Trigonal HfTi3C2N2 from first principles

The starting structure is that of TiN (Fm-3m), with 1/4 of the Ti replaced by Hf and 1/2 of the N replaced by C in one ordered arrangement.

How was it computed?
We optimised the atoms and lattice with plane-wave PBEsol in our DFT code, keeping the symmetry. For comparison we relaxed it with the hybrid HSE06 (our DFT code) and the machine-learned potential PET-OMat-S.

Computing times, on virtual CPUs of a shared Intel Xeon server
Method | k-points | One run
PBEsol (our DFT code) | 13×13×13 | 1.9 min on 1 CPU
OFR2 (VASP) | 13×13×13 | not given
r2SCAN (our DFT code) | 13×13×13 | 74 s on 1 CPU
HSE06 (our DFT code) | 11×11×11 | 64 s on 12 CPUs
HISS (our DFT code) | 11×11×11 | 63 s on 12 CPUs
RPA@r2SCAN (VASP) | n/a | not given
PET-OMat-S | n/a | under 1 s on 1 CPU
PBEsol+DMFT (w2dynamics) | 12×12×12 | not given
One run is the wall time to compute the 8-atom cell from scratch, at fixed geometry with those k-points, plus any analysis of its bands, orbitals and charges, which differs between methods. The RPA's time for a cell covers about twenty starts of its program, on the primitive cell and several k-meshes, which count as one run. DMFT's k-points and times are for primitive cells, which can have fewer atoms, and one run covers its bands and all the iterations of its loop.

The formation energy's elemental references include diamond-cubic C. HSE06 tends to make a metal's bands too wide and its moments too large, so a GGA is often nearer to measurement. The density of states is a broadened average over interpolated bands, and can be 20% or more from the value at the Fermi level itself.

Where are the atoms?
data_HfTi3C2N2
_symmetry_space_group_name_H-M 'R-3m'
_symmetry_Int_Tables_number 166
_cell_length_a 3.069
_cell_length_b 3.069
_cell_length_c 29.977
_cell_angle_alpha 90
_cell_angle_beta 90
_cell_angle_gamma 120
loop_
_atom_site_label
_atom_site_fract_x
_atom_site_fract_y
_atom_site_fract_z
C1 0 0 0.3797
N1 0 0 0.1274
Ti1 0 0 0.2474
Ti2 0 0 0.5
Hf1 0 0 0

What does the calculation predict?
Formation energy (eV/atom): PBEsol gives −1.411, HSE06 gives −1.407, PET-OMat-S gives −1.341
Volume per atom (Å³): PBEsol gives 10.19, HSE06 gives 10.27, PET-OMat-S gives 10.50
Bulk modulus (GPa): PBEsol gives 273, PET-OMat-S gives 251
Density of states at E_F (states/eV per atom): PBEsol gives 0.32, HSE06 gives 0.25
Shear modulus (GPa): PBEsol gives 197, PET-OMat-S gives 170
Debye temperature from elasticity (K): PBEsol gives 771, PET-OMat-S gives 721

It has no band gap in PBEsol, and the states at the Fermi level are mainly Ti d. It has none in HSE06 or HISS either. Dynamical mean-field theory (PBEsol+DMFT in w2dynamics; U = 4.6 eV and J = 0.57 eV on Ti d; a static U of 6 eV on N p) describes the paramagnet at 600 K. Such results depend on U and J, and some true Mott insulators stay metals. The paramagnet is a Fermi liquid. It has a mass enhancement of 1.1 and no large unscreened d moment.

What is known of its stability?
At 0 K, PBEsol finds no imaginary vibration at the zone centre. The RPA's numerical error is about 5 meV per atom in a crystal with a clear gap and 15 in one without, or at times three times that, so it doesn't resolve smaller differences. In RPA@r2SCAN (VASP), at the PBEsol geometry and so with some strain energy, this crystal's formation energy from the elements is −1.344 eV/atom.